Relaxed structures: La3NbO7

In La3NbO7, a fraction x of the La atoms was replaced by Y. Every composition used one cell of 22 atoms with 6 of these sites, and the atoms and the lattice relaxed.

La2YNbO7 (Ama2), relaxed in r2SCAN (VASP):
{"group": "Ama2", "cell": {"a": 7.712, "b": 7.502, "c": 10.849}, "sites": [["La", "4a", 0, 0, 0.9949], ["La", "4b", 0.25, 0.1993, 0.2734], ["Nb", "4a", 0, 0, 0.5061], ["O", "4b", 0.25, 0.0688, 0.5064], ["O", "4b", 0.25, 0.4726, 0.6266], ["O", "4b", 0.25, 0.4834, 0.3554], ["O", "8c", 0.0218, 0.3076, 0.1295], ["O", "8c", 0.0453, 0.3187, 0.8746], ["Y", "4b", 0.25, 0.2161, 0.7291]]}

La3Y3Nb2O14 (C2), unstable to distortion according to a learned potential, relaxed in LDA (GPAW):
{"group": "C2", "cell": {"a": 7.284, "b": 10.63, "c": 7.529, "beta": 90.07}, "sites": [["La", "2a", 0, 0.9942, 0], ["La", "4c", 0.1929, 0.275, 0.2532], ["Nb", "2a", 0, 0.5077, 0], ["Nb", "2b", 0, 0.5076, 0.5], ["O", "4c", 0.0183, 0.8588, 0.7358], ["O", "4c", 0.0289, 0.1203, 0.7384], ["O", "4c", 0.0729, 0.509, 0.2498], ["O", "4c", 0.1814, 0.3742, 0.5485], ["O", "4c", 0.1822, 0.3744, 0.9508], ["O", "4c", 0.1968, 0.6308, 0.9771], ["O", "4c", 0.1979, 0.6279, 0.5252], ["Y", "2b", 0, 0.9948, 0.5], ["Y", "4c", 0.2131, 0.7275, 0.254]]}

LaY5Nb2O14 (C2/m), unstable to distortion according to a learned potential, relaxed in r2SCAN (VASP):
{"group": "C2/m", "cell": {"a": 7.374, "b": 10.578, "c": 7.526, "beta": 90.05}, "sites": [["La", "2a", 0, 0, 0], ["Nb", "2b", 0, 0.5, 0], ["Nb", "2d", 0, 0.5, 0.5], ["O", "4i", 0.0791, 0.5, 0.2497], ["O", "8j", 0.021, 0.1364, 0.7381], ["O", "8j", 0.1897, 0.3695, 0.9645], ["O", "8j", 0.1904, 0.3711, 0.5355], ["Y", "2c", 0, 0, 0.5], ["Y", "8j", 0.2128, 0.2705, 0.2538]]}

LaY5Nb2O14 (C2/m), unstable to distortion according to a learned potential, relaxed in LDA (GPAW):
{"group": "C2/m", "cell": {"a": 7.218, "b": 10.404, "c": 7.403, "beta": 90.06}, "sites": [["La", "2a", 0, 0, 0], ["Nb", "2b", 0, 0.5, 0], ["Nb", "2d", 0, 0.5, 0.5], ["O", "4i", 0.0825, 0.5, 0.2497], ["O", "8j", 0.0223, 0.1361, 0.7374], ["O", "8j", 0.1907, 0.3689, 0.9627], ["O", "8j", 0.1915, 0.3706, 0.5372], ["Y", "2c", 0, 0, 0.5], ["Y", "8j", 0.2096, 0.2722, 0.2539]]}

Y3NbO7 (Cmcm), unstable to distortion according to a learned potential, relaxed in r2SCAN (VASP):
{"group": "Cmcm", "cell": {"a": 10.544, "b": 7.298, "c": 7.464}, "sites": [["Nb", "4b", 0, 0.5, 0], ["O", "4c", 0, 0.4196, 0.25], ["O", "8g", 0.1325, 0.0215, 0.25], ["O", "16h", 0.1292, 0.3074, 0.536], ["Y", "4a", 0, 0, 0], ["Y", "8g", 0.2291, 0.2885, 0.25]]}

Y3NbO7 (Cmcm), unstable to distortion according to a learned potential, relaxed in LDA (GPAW):
{"group": "Cmcm", "cell": {"a": 10.371, "b": 7.133, "c": 7.338}, "sites": [["Nb", "4b", 0, 0.5, 0], ["O", "4c", 0, 0.4159, 0.25], ["O", "8g", 0.1318, 0.0229, 0.25], ["O", "16h", 0.1297, 0.306, 0.5377], ["Y", "4a", 0, 0, 0], ["Y", "8g", 0.2274, 0.2919, 0.25]]}
